Relaxed structures: Na2ZnO2

In Na2ZnO2, one Na atom in 16 (site 1 of 2) was replaced by Li, K or Cd. All runs used one cell of 40 atoms, in which the atoms and the lattice relaxed.

Na2ZnO2 (P21/c), relaxed in r2SCAN:
{"group": "P2_1/c", "cell": {"a": 7.7, "b": 5.95, "c": 5.67, "beta": 95.08}, "sites": [["Na", "4e", 0.027, 0.2422, 0.0082], ["Na", "4e", 0.3256, 0.6471, 0.9332], ["O", "4e", 0.1489, 0.5345, 0.2528], ["O", "4e", 0.4396, 0.121, 0.2016], ["Zn", "4e", 0.3647, 0.1079, 0.8566]]}

Na2ZnO2 (P21/c), relaxed in PBEsol:
{"group": "P2_1/c", "cell": {"a": 7.704, "b": 5.953, "c": 5.703, "beta": 95.15}, "sites": [["Na", "4e", 0.0284, 0.2418, 0.0088], ["Na", "4e", 0.3245, 0.6448, 0.9292], ["O", "4e", 0.1489, 0.5349, 0.252], ["O", "4e", 0.4383, 0.123, 0.1979], ["Zn", "4e", 0.365, 0.1066, 0.8551]]}

Na2ZnO2 (P21/c), relaxed in r2SCAN+D4:
{"group": "P2_1/c", "cell": {"a": 7.675, "b": 5.937, "c": 5.655, "beta": 95.11}, "sites": [["Na", "4e", 0.0275, 0.242, 0.0084], ["Na", "4e", 0.325, 0.6478, 0.9335], ["O", "4e", 0.1485, 0.5349, 0.2527], ["O", "4e", 0.4391, 0.12, 0.2022], ["Zn", "4e", 0.3646, 0.1082, 0.8565]]}

Na2ZnO2 (P21/c), relaxed in HSE06:
{"group": "P2_1/c", "cell": {"a": 7.739, "b": 5.965, "c": 5.698, "beta": 94.76}, "sites": [["Na", "4e", 0.0255, 0.2427, 0.0078], ["Na", "4e", 0.3248, 0.6459, 0.9303], ["O", "4e", 0.1499, 0.5333, 0.2523], ["O", "4e", 0.4385, 0.1219, 0.1995], ["Zn", "4e", 0.366, 0.1065, 0.856]]}

Li substituting for Na (site 1 of 2) in Na2ZnO2 (P21/c), 1 in 16, relaxed in r2SCAN (doubtful: the result may have an error that comes from the set-up or the analysis):
40
Lattice="-0.5723 5.9517 5.6666 -0.5039 -5.9183 5.6377 7.089 -0.0277 5.5981" pbc="T T T"
Na -0.045 -1.494 2.901
O 0.706 0.238 4.265
O 3.83 0.719 4.502
Zn 2.305 -0.641 4.82
Na 1.955 2.114 5.213
Na -0.329 4.495 5.706
Na -0.286 -1.462 5.808
Na 4.592 -2.1 6.019
Zn 4.223 0.622 6.449
O 2.711 -0.759 6.759
O 0.551 -3.268 6.991
O 5.845 -0.219 7
O 0.4 2.753 7.05
O 3.659 -3.717 7.317
O 3.52 2.216 7.317
Zn 2.009 3.585 7.639
Zn 2.042 -2.341 7.681
Na 1.737 -5.085 8.041
Na 1.631 0.823 7.986
Na 6.646 1.63 8.343
Na 4.354 -0.852 8.859
Na 4.215 5.085 8.873
Zn 3.965 2.356 9.246
Zn 4.012 -3.6 9.263
O 2.515 -2.228 9.592
O 2.407 3.708 9.585
O 5.583 3.284 9.72
O 0.145 0.098 9.774
O 5.618 -2.767 9.859
O 3.366 0.745 10.177
Zn 1.796 -0.628 10.422
Na 1.486 2.115 10.918
Na 6.39 -4.567 11.154
Na 6.294 1.417 11.154
Na 4.07 -2.129 11.686
Zn 3.711 0.603 12.133
O 2.143 -0.716 12.381
O 5.303 -0.282 12.772
Na 6.045 1.573 14.016
Li 6.227 -1.238 14.255

Li substituting for Na (site 1 of 2) in Na2ZnO2 (P21/c), 1 in 16, relaxed in PBEsol (doubtful: the result may have an error that comes from the set-up or the analysis):
40
Lattice="-0.5762 5.9553 5.6901 -0.5067 -5.9176 5.6568 7.1098 -0.0261 5.6169" pbc="T T T"
Na -0.046 -1.491 2.914
O 0.709 0.238 4.277
O 3.844 0.73 4.531
Zn 2.31 -0.637 4.831
Na 1.963 2.121 5.226
Na -0.331 4.496 5.73
Na -0.288 -1.462 5.832
Na 4.602 -2.103 6.049
Zn 4.233 0.622 6.476
O 2.71 -0.763 6.768
O 0.557 -3.27 7.009
O 5.857 -0.214 7.027
O 0.403 2.758 7.077
O 3.674 -3.724 7.353
O 3.534 2.211 7.36
Zn 2.043 -2.339 7.704
Zn 2.014 3.587 7.665
Na 1.637 0.819 8.01
Na 1.745 -5.089 8.059
Na 6.666 1.64 8.369
Na 4.363 -0.84 8.901
Na 4.224 5.096 8.918
Zn 4.021 -3.596 9.296
Zn 3.975 2.362 9.285
O 2.515 -2.218 9.61
O 2.407 3.72 9.609
O 0.142 0.091 9.805
O 5.596 3.286 9.756
O 5.628 -2.766 9.895
O 3.376 0.757 10.228
Zn 1.795 -0.623 10.456
Na 1.495 2.127 10.958
Na 6.406 -4.566 11.191
Na 6.312 1.421 11.193
Na 4.076 -2.133 11.735
Zn 3.721 0.603 12.181
O 2.144 -0.72 12.411
O 5.314 -0.277 12.824
Na 6.061 1.581 14.065
Li 6.241 -1.231 14.307

Li substituting for Na (site 1 of 2) in Na2ZnO2 (P21/c), 1 in 16, relaxed in r2SCAN+D4 (doubtful: the result may have an error that comes from the set-up or the analysis):
40
Lattice="-0.5696 5.9392 5.6424 -0.5027 -5.9086 5.6164 7.0705 -0.0282 5.5762" pbc="T T T"
Na -0.044 -1.495 2.887
O 0.702 0.236 4.25
O 3.823 0.709 4.476
Zn 2.298 -0.646 4.804
Na 1.948 2.103 5.2
Na -0.328 4.488 5.682
Na -0.287 -1.458 5.783
Na 4.583 -2.091 5.985
Zn 4.216 0.624 6.422
O 2.705 -0.751 6.741
O 0.543 -3.259 6.97
O 5.833 -0.22 6.971
O 0.398 2.747 7.022
O 3.652 -3.703 7.282
O 3.514 2.22 7.28
Zn 2.003 3.582 7.608
Zn 2.035 -2.333 7.652
Na 1.729 -5.07 8.02
Na 1.626 0.827 7.961
Na 6.628 1.621 8.313
Na 4.344 -0.861 8.814
Na 4.205 5.066 8.826
Zn 4.003 -3.6 9.227
Zn 3.957 2.346 9.207
O 2.508 -2.235 9.563
O 2.399 3.69 9.553
O 0.145 0.1 9.737
O 5.57 3.277 9.679
O 5.606 -2.764 9.819
O 3.363 0.737 10.127
Zn 1.792 -0.633 10.382
Na 1.476 2.1 10.877
Na 6.375 -4.559 11.112
Na 6.277 1.413 11.112
Na 4.063 -2.12 11.632
Zn 3.703 0.604 12.083
O 2.135 -0.71 12.342
O 5.292 -0.283 12.719
Na 6.031 1.565 13.962
Li 6.214 -1.246 14.195

Li substituting for Na (site 1 of 2) in Na2ZnO2 (P21/c), 1 in 16, relaxed in HSE06 (doubtful: the result may have an error that comes from the set-up or the analysis):
40
Lattice="-0.5632 5.971 5.6895 -0.4907 -5.93 5.6533 7.1519 -0.0264 5.6371" pbc="T T T"
Na -0.056 -1.489 2.911
O 0.732 0.231 4.283
O 3.875 0.72 4.532
Zn 2.343 -0.64 4.84
Na 1.984 2.117 5.236
Na -0.334 4.506 5.728
Na -0.288 -1.472 5.833
Na 4.64 -2.097 6.054
Zn 4.259 0.625 6.484
O 2.738 -0.753 6.782
O 0.594 -3.276 7.009
O 5.889 -0.206 7.043
O 0.431 2.774 7.079
O 3.72 -3.722 7.354
O 3.57 2.227 7.36
Zn 2.091 -2.347 7.703
Zn 2.05 3.597 7.671
Na 1.661 0.831 8.015
Na 1.772 -5.092 8.068
Na 6.732 1.642 8.394
Na 4.405 -0.852 8.905
Na 4.26 5.099 8.922
Zn 4.056 -3.603 9.306
Zn 4.006 2.369 9.291
O 2.549 -2.233 9.623
O 2.44 3.721 9.622
O 0.178 0.089 9.808
O 5.632 3.293 9.772
O 5.671 -2.781 9.91
O 3.423 0.752 10.227
Zn 1.842 -0.625 10.461
Na 1.529 2.124 10.962
Na 6.482 -4.572 11.214
Na 6.388 1.428 11.217
Na 4.128 -2.126 11.739
Zn 3.758 0.609 12.187
O 2.183 -0.709 12.426
O 5.36 -0.267 12.841
Na 6.139 1.585 14.088
Li 6.279 -1.212 14.337

K substituting for Na (site 1 of 2) in Na2ZnO2 (P21/c), 1 in 16, relaxed in r2SCAN:
40
Lattice="-0.4895 6.0087 5.7273 -0.5175 -5.9547 5.6685 7.2421 0.0452 5.7012" pbc="T T T"
Na -0.049 -1.535 2.909
O 0.778 0.227 4.284
O 3.937 0.773 4.581
Zn 2.4 -0.601 4.873
Na 2.058 2.148 5.312
Na -0.298 -1.432 5.714
Na -0.304 4.575 5.824
Na 4.69 -2.078 6.096
Zn 4.336 0.679 6.53
O 2.787 -0.688 6.828
O 0.617 -3.27 7.022
O 5.946 -0.166 7.128
O 0.546 2.825 7.162
O 3.729 -3.684 7.418
O 3.711 2.302 7.431
Zn 2.196 -2.366 7.645
Zn 2.161 3.672 7.737
Na 1.79 -5.089 8.075
Na 1.825 0.924 8.174
Na 6.77 1.537 8.51
K -0.433 -1.562 8.635
Na 4.405 -0.817 8.943
Na 4.41 5.191 8.944
Zn 4.057 -3.558 9.377
Zn 4.074 2.411 9.395
O 2.472 -2.189 9.637
O 2.556 3.808 9.685
O 5.665 -2.697 9.962
O 0.302 0.379 10.075
O 5.651 3.199 10.097
O 3.399 0.785 10.237
Zn 1.888 -0.564 10.589
Na 1.525 2.19 10.942
Na 6.517 -4.447 11.335
Na 6.554 1.51 11.386
Na 4.171 -2.032 11.787
Zn 3.833 0.738 12.173
O 2.33 -0.681 12.528
O 5.447 -0.087 12.751
Na 6.255 1.655 14.209

K substituting for Na (site 1 of 2) in Na2ZnO2 (P21/c), 1 in 16, relaxed in PBEsol:
40
Lattice="-0.4904 6.0055 5.7459 -0.5197 -5.9564 5.692 7.2568 0.0436 5.7215" pbc="T T T"
Na -0.048 -1.536 2.92
O 0.78 0.221 4.297
O 3.949 0.778 4.611
Zn 2.403 -0.601 4.888
Na 2.063 2.152 5.323
Na -0.298 -1.433 5.734
Na -0.302 4.572 5.845
Na 4.697 -2.086 6.122
Zn 4.346 0.675 6.557
O 2.789 -0.697 6.839
O 0.615 -3.261 7.052
O 5.957 -0.166 7.155
O 0.547 2.825 7.185
O 3.739 -3.693 7.459
O 3.722 2.291 7.473
Zn 2.198 -2.367 7.674
Zn 2.165 3.667 7.761
Na 1.793 -5.095 8.101
Na 1.831 0.915 8.197
Na 6.781 1.531 8.54
K -0.441 -1.561 8.664
Na 4.414 -0.816 8.983
Na 4.414 5.193 8.981
Zn 4.065 -3.561 9.416
Zn 4.085 2.41 9.432
O 2.476 -2.186 9.662
O 2.557 3.809 9.707
O 5.676 -2.705 10
O 0.303 0.365 10.105
O 5.667 3.199 10.124
O 3.415 0.788 10.292
Zn 1.892 -0.568 10.623
Na 1.527 2.189 10.976
Na 6.53 -4.451 11.377
Na 6.561 1.506 11.425
Na 4.176 -2.044 11.837
Zn 3.842 0.729 12.225
O 2.327 -0.693 12.56
O 5.456 -0.093 12.805
Na 6.266 1.649 14.259

K substituting for Na (site 1 of 2) in Na2ZnO2 (P21/c), 1 in 16, relaxed in r2SCAN+D4:
40
Lattice="-0.4881 5.999 5.7058 -0.5172 -5.9426 5.6444 7.2238 0.0472 5.6778" pbc="T T T"
Na -0.051 -1.531 2.898
O 0.774 0.229 4.267
O 3.929 0.767 4.554
Zn 2.392 -0.602 4.854
Na 2.052 2.138 5.299
Na -0.299 -1.428 5.692
Na -0.306 4.568 5.8
Na 4.679 -2.066 6.064
Zn 4.326 0.684 6.502
O 2.776 -0.679 6.808
O 0.612 -3.264 6.994
O 5.932 -0.164 7.099
O 0.542 2.821 7.135
O 3.723 -3.669 7.379
O 3.704 2.307 7.395
Zn 2.189 -2.357 7.613
Zn 2.154 3.672 7.707
Na 1.784 -5.073 8.049
Na 1.818 0.93 8.149
Na 6.754 1.538 8.476
K -0.429 -1.559 8.602
Na 4.393 -0.817 8.898
Na 4.401 5.179 8.901
Zn 4.046 -3.552 9.338
Zn 4.066 2.406 9.356
O 2.461 -2.19 9.604
O 2.549 3.796 9.654
O 5.65 -2.687 9.92
O 0.297 0.38 10.037
O 5.638 3.195 10.057
O 3.392 0.781 10.188
Zn 1.88 -0.565 10.548
Na 1.52 2.182 10.904
Na 6.498 -4.436 11.289
Na 6.541 1.51 11.342
Na 4.162 -2.018 11.732
Zn 3.826 0.744 12.122
O 2.323 -0.67 12.485
O 5.434 -0.084 12.697
Na 6.239 1.656 14.152

K substituting for Na (site 1 of 2) in Na2ZnO2 (P21/c), 1 in 16, relaxed in HSE06:
40
Lattice="-0.4769 6.0204 5.7464 -0.5062 -5.9729 5.6942 7.3032 0.0427 5.7441" pbc="T T T"
Na -0.058 -1.538 2.919
O 0.804 0.213 4.302
O 3.98 0.773 4.617
Zn 2.437 -0.602 4.897
Na 2.085 2.15 5.335
Na -0.301 -1.44 5.73
Na -0.306 4.579 5.848
Na 4.735 -2.087 6.135
Zn 4.372 0.675 6.57
O 2.817 -0.693 6.856
O 0.647 -3.268 7.057
O 5.992 -0.161 7.174
O 0.579 2.84 7.192
O 3.776 -3.694 7.467
O 3.761 2.305 7.48
Zn 2.237 -2.375 7.685
Zn 2.206 3.675 7.773
Na 1.822 -5.103 8.113
Na 1.862 0.924 8.211
Na 6.85 1.525 8.565
K -0.424 -1.566 8.668
Na 4.455 -0.825 8.995
Na 4.456 5.199 8.991
Zn 4.098 -3.571 9.428
Zn 4.118 2.413 9.447
O 2.508 -2.202 9.679
O 2.593 3.808 9.724
O 5.717 -2.72 10.02
O 0.34 0.362 10.116
O 5.708 3.193 10.149
O 3.456 0.781 10.298
Zn 1.938 -0.569 10.638
Na 1.56 2.185 10.987
Na 6.605 -4.461 11.404
Na 6.635 1.512 11.451
Na 4.227 -2.042 11.851
Zn 3.883 0.731 12.239
O 2.372 -0.688 12.581
O 5.509 -0.085 12.819
Na 6.35 1.65 14.286

Cd substituting for Na (site 1 of 2) in Na2ZnO2 (P21/c), 1 in 16, relaxed in r2SCAN:
40
Lattice="-0.5249 5.9676 5.6784 -0.5142 -5.9704 5.6822 7.2098 -0.0083 5.6605" pbc="T T T"
Na -0.047 -1.549 2.881
O 0.756 0.194 4.268
O 3.892 0.739 4.532
Zn 2.371 -0.644 4.867
Na 2.036 2.127 5.269
Na -0.309 -1.445 5.666
Na -0.307 4.519 5.781
Na 4.647 -2.115 6.068
Zn 4.311 0.635 6.481
O 2.796 -0.744 6.806
O 5.927 -0.224 7.058
O 0.498 2.769 7.115
O 0.458 -3.16 7.156
O 3.622 -3.72 7.37
O 3.644 2.248 7.365
Zn 2.112 -2.312 7.741
Zn 2.111 3.618 7.695
Na 1.766 0.853 8.086
Na 1.78 -5.099 8.155
Na 6.728 1.463 8.45
Cd -0.588 -1.55 8.558
Na 4.413 -0.873 8.899
Na 4.316 5.118 8.9
Zn 4.07 -3.636 9.32
Zn 4.044 2.341 9.303
O 2.578 -2.251 9.675
O 2.53 3.714 9.651
O 5.697 -2.803 9.892
O 0.224 0.146 9.927
O 5.695 3.207 9.867
O 3.409 0.736 10.223
Zn 1.886 -0.654 10.542
Na 1.551 2.134 10.986
Na 6.459 -4.542 11.285
Na 6.507 1.437 11.286
Na 4.142 -2.14 11.734
Zn 3.78 0.64 12.179
O 2.258 -0.727 12.501
O 5.423 -0.23 12.757
Na 6.229 1.56 14.127

Cd substituting for Na (site 1 of 2) in Na2ZnO2 (P21/c), 1 in 16, relaxed in PBEsol:
40
Lattice="-0.5333 5.9667 5.7135 -0.5193 -5.9742 5.7227 7.1938 -0.0129 5.6882" pbc="T T T"
Na -0.036 -1.556 2.901
O 0.745 0.196 4.288
O 3.888 0.751 4.579
Zn 2.363 -0.639 4.883
Na 2.014 2.14 5.272
Na -0.305 -1.441 5.71
Na -0.299 4.518 5.814
Na 4.645 -2.133 6.132
Zn 4.293 0.622 6.526
O 2.771 -0.763 6.822
O 5.913 -0.234 7.097
O 0.486 2.76 7.149
O 0.428 -3.143 7.224
O 3.611 -3.737 7.437
O 3.639 2.231 7.429
Zn 2.102 3.606 7.73
Zn 2.102 -2.317 7.788
Na 1.738 0.834 8.102
Na 1.759 -5.116 8.194
Na 6.692 1.46 8.493
Cd -0.601 -1.559 8.614
Na 4.411 -0.863 8.98
Na 4.31 5.127 8.983
Zn 4.054 -3.634 9.386
Zn 4.025 2.346 9.365
O 2.559 -2.244 9.717
O 2.504 3.721 9.686
O 5.684 3.21 9.918
O 5.685 -2.811 9.956
O 0.208 0.119 9.965
O 3.411 0.746 10.314
Zn 1.88 -0.649 10.597
Na 1.542 2.149 11.04
Na 6.424 -4.555 11.347
Na 6.469 1.428 11.343
Na 4.133 -2.164 11.833
Zn 3.754 0.621 12.273
O 2.222 -0.741 12.558
O 5.405 -0.245 12.842
Na 6.194 1.551 14.204

Cd substituting for Na (site 1 of 2) in Na2ZnO2 (P21/c), 1 in 16, relaxed in r2SCAN+D4:
40
Lattice="-0.5241 5.9532 5.6634 -0.5128 -5.9554 5.6667 7.1819 -0.0085 5.6442" pbc="T T T"
Na -0.043 -1.545 2.874
O 0.749 0.198 4.255
O 3.882 0.732 4.517
Zn 2.36 -0.643 4.852
Na 2.022 2.117 5.255
Na -0.304 -1.441 5.653
Na -0.303 4.51 5.769
Na 4.633 -2.107 6.05
Zn 4.295 0.634 6.464
O 2.78 -0.737 6.79
O 5.908 -0.227 7.041
O 0.454 -3.16 7.131
O 0.491 2.758 7.093
O 3.612 -3.705 7.346
O 3.635 2.248 7.342
Zn 2.101 -2.306 7.719
Zn 2.101 3.609 7.672
Na 1.766 -5.083 8.132
Na 1.753 0.854 8.066
Na 6.697 1.461 8.425
Cd -0.581 -1.545 8.538
Na 4.401 -0.875 8.874
Na 4.301 5.101 8.872
Zn 4.056 -3.628 9.295
Zn 4.028 2.334 9.279
O 2.513 3.699 9.627
O 2.564 -2.25 9.652
O 5.674 3.203 9.844
O 5.678 -2.792 9.866
O 0.221 0.156 9.904
O 3.401 0.728 10.192
Zn 1.876 -0.653 10.512
Na 1.535 2.124 10.956
Na 6.429 -4.532 11.253
Na 6.475 1.432 11.254
Na 4.131 -2.131 11.699
Zn 3.765 0.641 12.146
O 2.243 -0.719 12.47
O 5.404 -0.232 12.722
Na 6.2 1.558 14.087

Cd substituting for Na (site 1 of 2) in Na2ZnO2 (P21/c), 1 in 16, relaxed in HSE06:
40
Lattice="-0.5191 5.9818 5.7078 -0.5059 -5.9856 5.713 7.2671 -0.0104 5.7048" pbc="T T T"
Na -0.054 -1.553 2.894
O 0.776 0.182 4.291
O 3.928 0.749 4.575
Zn 2.404 -0.64 4.895
Na 2.058 2.143 5.28
Na -0.315 -1.451 5.692
Na -0.313 4.527 5.813
Na 4.693 -2.128 6.13
Zn 4.341 0.627 6.526
O 2.826 -0.756 6.835
O 5.969 -0.218 7.112
O 0.476 -3.142 7.214
O 0.519 2.783 7.153
O 3.666 -3.739 7.428
O 3.681 2.243 7.423
Zn 2.148 3.618 7.735
Zn 2.157 -2.327 7.786
Na 1.785 0.844 8.107
Na 1.808 -5.121 8.191
Na 6.802 1.455 8.512
Cd -0.603 -1.553 8.602
Na 4.462 -0.866 8.974
Na 4.351 5.139 8.973
Zn 4.108 -3.638 9.382
Zn 4.078 2.353 9.362
O 2.618 -2.249 9.722
O 2.558 3.729 9.694
O 5.743 3.208 9.925
O 5.75 -2.822 9.956
O 0.247 0.12 9.97
O 3.455 0.745 10.298
Zn 1.926 -0.648 10.595
Na 1.594 2.15 11.038
Na 6.538 -4.551 11.363
Na 6.588 1.441 11.362
Na 4.189 -2.159 11.82
Zn 3.818 0.628 12.256
O 2.287 -0.735 12.56
O 5.472 -0.231 12.846
Na 6.31 1.56 14.22
